Relaxed structures: CsICl6

In CsICl6, a fraction x of the Cs atoms was replaced by Rb. Every composition used one cell of 16 atoms with 2 of these sites, and the atoms and the lattice relaxed.

CsICl6 (R-3m), relaxed in HSE06 (VASP):
{"group": "R-3m", "cell": {"a": 10.328, "c": 9.099}, "sites": [["Cl", "18h", 0.1101, 0.5551, 0.3263], ["Cs", "3a", 0, 0, 0], ["I", "3b", 0, 0, 0.5]]}

CsICl6 (R-3m), relaxed in PBEsol (VASP):
{"group": "R-3m", "cell": {"a": 9.986, "c": 8.806}, "sites": [["Cl", "18h", 0.1016, 0.5508, 0.3338], ["Cs", "3a", 0, 0, 0], ["I", "3b", 0, 0, 0.5]]}

CsICl6 (R-3m), relaxed in r2SCAN (VASP):
{"group": "R-3m", "cell": {"a": 10.013, "c": 8.979}, "sites": [["Cl", "18h", 0.1012, 0.5506, 0.3302], ["Cs", "3a", 0, 0, 0], ["I", "3b", 0, 0, 0.5]]}

CsICl6 (R-3m), relaxed in LDA (GPAW):
{"group": "R-3m", "cell": {"a": 9.54, "c": 8.517}, "sites": [["Cl", "18h", 0.0915, 0.5457, 0.3417], ["Cs", "3a", 0, 0, 0], ["I", "3b", 0, 0, 0.5]]}

CsICl6 (R-3m), relaxed in SCAN (VASP):
{"group": "R-3m", "cell": {"a": 9.974, "c": 8.952}, "sites": [["Cl", "18h", 0.1004, 0.5502, 0.3307], ["Cs", "3a", 0, 0, 0], ["I", "3b", 0, 0, 0.5]]}

CsICl6 (R-3m), relaxed in AM05 (SIESTA):
{"group": "R-3m", "cell": {"a": 10.235, "c": 8.908}, "sites": [["Cl", "18h", 0.1036, 0.5518, 0.3356], ["Cs", "3a", 0, 0, 0], ["I", "3b", 0, 0, 0.5]]}

CsRbI2Cl12 (R-3m), relaxed in PBEsol (VASP):
{"group": "R-3m", "cell": {"a": 9.973, "c": 17.251}, "sites": [["Cl", "18h", 0.1014, 0.5507, 0.3375], ["Cl", "18h", 0.1017, 0.5509, 0.8245], ["Cs", "3b", 0, 0, 0.5], ["I", "6c", 0, 0, 0.2441], ["Rb", "3a", 0, 0, 0]]}

CsRbI2Cl12 (R-3m), relaxed in r2SCAN (VASP):
{"group": "R-3m", "cell": {"a": 9.98, "c": 17.601}, "sites": [["Cl", "18h", 0.1005, 0.5503, 0.34], ["Cl", "18h", 0.1013, 0.5506, 0.8257], ["Cs", "3b", 0, 0, 0.5], ["I", "6c", 0, 0, 0.2436], ["Rb", "3a", 0, 0, 0]]}

CsRbI2Cl12 (R-3m), relaxed in LDA (GPAW):
{"group": "R-3m", "cell": {"a": 9.501, "c": 16.754}, "sites": [["Cl", "18h", 0.0906, 0.5453, 0.3336], ["Cl", "18h", 0.0919, 0.546, 0.8199], ["Cs", "3b", 0, 0, 0.5], ["I", "6c", 0, 0, 0.2439], ["Rb", "3a", 0, 0, 0]]}

CsRbI2Cl12 (R-3m), relaxed in SCAN (VASP):
{"group": "R-3m", "cell": {"a": 9.918, "c": 17.539}, "sites": [["Cl", "18h", 0.0984, 0.5492, 0.3399], ["Cl", "18h", 0.0999, 0.55, 0.8257], ["Cs", "3b", 0, 0, 0.5], ["I", "6c", 0, 0, 0.2437], ["Rb", "3a", 0, 0, 0]]}

CsRbI2Cl12 (R-3m), relaxed in AM05 (SIESTA):
{"group": "R-3m", "cell": {"a": 10.22, "c": 17.426}, "sites": [["Cl", "18h", 0.1033, 0.5517, 0.3363], ["Cl", "18h", 0.1037, 0.5518, 0.8236], ["Cs", "3b", 0, 0, 0.5], ["I", "6c", 0, 0, 0.2442], ["Rb", "3a", 0, 0, 0]]}

RbICl6 (R-3m), relaxed in HSE06 (VASP):
{"group": "R-3m", "cell": {"a": 10.374, "c": 8.672}, "sites": [["Cl", "18h", 0.1109, 0.2218, 0.6683], ["I", "3b", 0, 0, 0.5], ["Rb", "3a", 0, 0, 0]]}

RbICl6 (R-3m), relaxed in PBEsol (VASP):
{"group": "R-3m", "cell": {"a": 9.974, "c": 8.442}, "sites": [["Cl", "18h", 0.1019, 0.5509, 0.3425], ["I", "3b", 0, 0, 0.5], ["Rb", "3a", 0, 0, 0]]}

RbICl6 (R-3m), relaxed in r2SCAN (VASP):
{"group": "R-3m", "cell": {"a": 9.95, "c": 8.64}, "sites": [["Cl", "18h", 0.1006, 0.5503, 0.3381], ["I", "3b", 0, 0, 0.5], ["Rb", "3a", 0, 0, 0]]}

RbICl6 (R-3m), relaxed in LDA (GPAW):
{"group": "R-3m", "cell": {"a": 9.462, "c": 8.257}, "sites": [["Cl", "18h", 0.0911, 0.5455, 0.3511], ["I", "3b", 0, 0, 0.5], ["Rb", "3a", 0, 0, 0]]}

RbICl6 (R-3m), relaxed in SCAN (VASP):
{"group": "R-3m", "cell": {"a": 9.897, "c": 8.604}, "sites": [["Cl", "18h", 0.0992, 0.5496, 0.3386], ["I", "3b", 0, 0, 0.5], ["Rb", "3a", 0, 0, 0]]}

RbICl6 (R-3m), relaxed in AM05 (SIESTA):
{"group": "R-3m", "cell": {"a": 10.211, "c": 8.535}, "sites": [["Cl", "18h", 0.1035, 0.5518, 0.3444], ["I", "3b", 0, 0, 0.5], ["Rb", "3a", 0, 0, 0]]}
